Relaxed structures: W3MoS6Se2

Biaxial strain was applied to W3MoS6Se2 in the (010) plane. Positive strain is tensile. Indices refer to the conventional cell of the ordered crystal (Imm2). The atoms and the rest of the lattice relaxed, so that the only stress is the imposed one.

W3MoS6Se2 (Imm2), -2% biaxial strain in the (010) plane, relaxed in PBE+D3(BJ) (VASP):
{"group": "Imm2", "cell": {"a": 3.121, "b": 24.841, "c": 5.398}, "sites": [["Mo", "2b", 0, 0.5, 0.6679], ["S", "4d", 0, 0.0638, 0.3326], ["S", "4d", 0, 0.3132, 0.6663], ["S", "4d", 0, 0.4365, 0.3342], ["Se", "4d", 0, 0.179, 0.667], ["W", "2a", 0, 0, 0.6655], ["W", "4d", 0, 0.2499, 0.3333]]}

W3MoS6Se2 (Imm2), -1% biaxial strain in the (010) plane, relaxed in PBE+D3(BJ) (VASP):
{"group": "Imm2", "cell": {"a": 3.152, "b": 24.752, "c": 5.453}, "sites": [["Mo", "2b", 0, 0.5, 0.668], ["S", "4d", 0, 0.0636, 0.3328], ["S", "4d", 0, 0.313, 0.6662], ["S", "4d", 0, 0.4367, 0.334], ["Se", "4d", 0, 0.1792, 0.667], ["W", "2a", 0, 0, 0.6654], ["W", "4d", 0, 0.2499, 0.3333]]}

W3MoS6Se2 (Imm2), +1% biaxial strain in the (010) plane, relaxed in PBE+D3(BJ) (VASP):
{"group": "Imm2", "cell": {"a": 3.216, "b": 24.583, "c": 5.563}, "sites": [["Mo", "2b", 0, 0.5, 0.3318], ["S", "4d", 0, 0.0631, 0.6668], ["S", "4d", 0, 0.3124, 0.3338], ["S", "4d", 0, 0.4371, 0.6663], ["Se", "4d", 0, 0.1797, 0.333], ["W", "2a", 0, 0, 0.3347], ["W", "4d", 0, 0.2499, 0.6668]]}

W3MoS6Se2 (Imm2), +2% biaxial strain in the (010) plane, relaxed in PBE+D3(BJ) (VASP):
{"group": "Imm2", "cell": {"a": 3.248, "b": 24.501, "c": 5.618}, "sites": [["Mo", "2b", 0, 0.5, 0.6682], ["S", "4d", 0, 0.0629, 0.3333], ["S", "4d", 0, 0.3121, 0.6662], ["S", "4d", 0, 0.4373, 0.3334], ["Se", "4d", 0, 0.1799, 0.6671], ["W", "2a", 0, 0, 0.6652], ["W", "4d", 0, 0.2499, 0.3333]]}

W3MoS6Se2 (Imm2), +2% biaxial strain in the (010) plane, other dimensions held, relaxed in PBE+D3(BJ) (VASP):
{"group": "Imm2", "cell": {"a": 3.248, "b": 24.665, "c": 5.618}, "sites": [["Mo", "2b", 0, 0.5, 0.6681], ["S", "4d", 0, 0.0625, 0.3333], ["S", "4d", 0, 0.3117, 0.6663], ["S", "4d", 0, 0.4377, 0.3333], ["Se", "4d", 0, 0.1803, 0.6671], ["W", "2a", 0, 0, 0.6652], ["W", "4d", 0, 0.25, 0.3333]]}
